Computed properties of SrRhAuGa2 (P4/nmm)

The starting structure is a calculated one from the Open Quantum Materials Database.

How was it computed?
Structure relaxed by r2SCAN in our DFT code. Relaxed separately: PBEsol (our DFT code) and the machine-learned potential PET-MAD-S 1.6.

Computing times, on virtual CPUs of a shared AMD EPYC server
Method | k-points | One run
r2SCAN (our DFT code) | 8×8×3 | 66 s on 1 CPU
r2SCAN (VASP) | 8×8×3 | not given
PBEsol (our DFT code) | 8×8×3 | 44 s on 1 CPU
MS-B86bl (VASP) | 8×8×3 | not given
r2SCAN+D3(BJ)-ATM (our DFT code) | 8×8×3 | 46 s on 1 CPU
HSE06 (our DFT code) | 8×8×3 | 2 min on 8 CPUs
PET-MAD-S 1.6 | n/a | under 1 s on 1 CPU
One run is the wall time to compute the 10-atom cell from scratch, at fixed geometry with those k-points, plus any analysis of its bands, orbitals and charges, which differs between methods.

The density of states is a broadened average over interpolated bands, and can be 20% or more from the value at the Fermi level itself.

Where are the atoms?
The crystal is tetragonal, P4/nmm (No. 129, origin choice 1), with a = 4.392 Å, c = 10.443 Å. Its sites are Ga 2b (0, 0, 1/2), 2c (0, 1/2, 0.1090); Sr 2c (1/2, 0, 0.2362); Rh 2a (0, 0, 0); Au 2c (0, 1/2, 0.3618).

What does the calculation predict?
Formation energy (eV/atom): r2SCAN gives −0.713, PBEsol gives −0.655, PET-MAD-S 1.6 gives −0.718
Volume per atom (Å³): r2SCAN gives 20.15, PBEsol gives 19.75, PET-MAD-S 1.6 gives 20.18
Bulk modulus (GPa): PBEsol gives 90, PET-MAD-S 1.6 gives 83
Density of states at E_F (states/eV per atom): r2SCAN gives 0.43, PBEsol gives 0.44
Shear modulus (GPa): PBEsol gives 31, PET-MAD-S 1.6 gives 33
Debye temperature from elasticity (K): PBEsol gives 231, PET-MAD-S 1.6 gives 239
Highest phonon at Γ (cm⁻¹): PBEsol gives 246, PET-MAD-S 1.6 gives 235

It has no band gap in r2SCAN. It has none in HSE06 either.

What is known of its stability?
At 0 K, PBEsol finds no imaginary vibration at the zone centre.